Crystal record: TmCr5In (P63/mmc)

The starting structure is that of PrNi5Sn (P63/mmc), with Pr replaced by Tm, Ni replaced by Cr, and Sn replaced by In.

VASP relaxed the atoms and the lattice in PBE, with PBE PAW potentials (Cr_pv, In_d, Tm_3), a 520 eV cutoff, Gaussian smearing of 0.1 eV and 6×6×2 k-points along the computed cell's own vectors. The spins are collinear and spin–orbit coupling is left out, so no moment has an orbital part. An atom's moment is the part within a sphere round it, so the atoms' moments needn't add up to the cell's. In a test, such moments on V to Ni lay typically 0.2 to 0.4 μB from measured ordered moments.

Computing times, on virtual CPUs of a shared server
Method | k-points | Work | Runs | Total CPU time
PBE (VASP) | 6×6×2 | 1 cell of 28 atoms, relaxed | 3 | 8.2 h
A total includes any relaxation, mostly from another method's geometry, and further runs for band edges, spin states, other properties or references, whose cells and meshes can differ.

The 4f electrons of Tm are frozen in the core, as in Tm³⁺, so no computed moment includes theirs. By Hund's rules the free ion has 7 μB, from spin and orbit together, and a crystal's field can lower that. The PBE formation energy is against the pure elements, each relaxed by the same method, and has no fitted corrections. In a test on known compounds, such values lay typically 0.05 eV per atom from measured enthalpies, and over 0.18 in one case of ten.

The crystal is hexagonal (P63/mmc). Its 28-atom cell in JSON:
{"lattice_angstrom": [[5.0301, 0.0, 0.0], [-2.5151, 4.3562, 0.0], [0.0, 0.0, 19.9643]], "species": ["Cr", "Cr", "Cr", "Cr", "Cr", "Cr", "Cr", "Cr", "Cr", "Cr", "Cr", "Cr", "Cr", "Cr", "Cr", "Cr", "Cr", "Cr", "Cr", "Cr", "In", "In", "In", "In", "Tm", "Tm", "Tm", "Tm"], "fractional": [[0.1626, 0.3252, 0.8496], [0.6748, 0.8374, 0.8496], [0.1626, 0.8374, 0.8496], [0.8374, 0.6748, 0.1504], [0.3252, 0.1626, 0.1504], [0.8374, 0.1626, 0.1504], [0.8374, 0.6748, 0.3496], [0.3252, 0.1626, 0.3496], [0.8374, 0.1626, 0.3496], [0.1626, 0.3252, 0.6504], [0.6748, 0.8374, 0.6504], [0.1626, 0.8374, 0.6504], [0.6667, 0.3333, 0.4399], [0.3333, 0.6667, 0.5601], [0.3333, 0.6667, 0.9399], [0.6667, 0.3333, 0.0601], [0.6667, 0.3333, 0.25], [0.3333, 0.6667, 0.75], [0.0, 0.0, 0.75], [0.0, 0.0, 0.25], [0.6667, 0.3333, 0.9177], [0.3333, 0.6667, 0.0823], [0.3333, 0.6667, 0.4177], [0.6667, 0.3333, 0.5823], [0.6667, 0.3333, 0.75], [0.3333, 0.6667, 0.25], [0.0, 0.0, 0.0], [0.0, 0.0, 0.5]]}

Spin moments in μB, without the 4f electrons of Tm, in the same order of atoms:
PBE: −0.38 −0.38 −0.38 −0.38 −0.38 −0.38 −0.38 −0.38 −0.38 −0.38 −0.38 −0.38 1.42 1.42 1.42 1.42 0.42 0.42 0.49 0.49 −0.02 −0.02 −0.02 −0.02 0.00 0.00 0.15 0.15

Net spin moment of the 28-atom cell, without the 4f electrons of Tm: PBE gives 3.57 μB
Formation energy: PBE gives 0.248 eV/atom
Volume: PBE gives 15.62 Å³ per atom

In PBE the state given has antiparallel spins that don't cancel, and no gap or one of under 0.1 eV. Its spins started with sizes of 3 μB on Cr. The crystal was relaxed from a start with parallel spins. No other order was tried, so the true one is left open. The relaxation kept the symmetry of the atoms and their starting spins. Any distortions of under 0.02 Å were then averaged out.

As the formation energy is positive, the crystal is unstable against its elements in this method.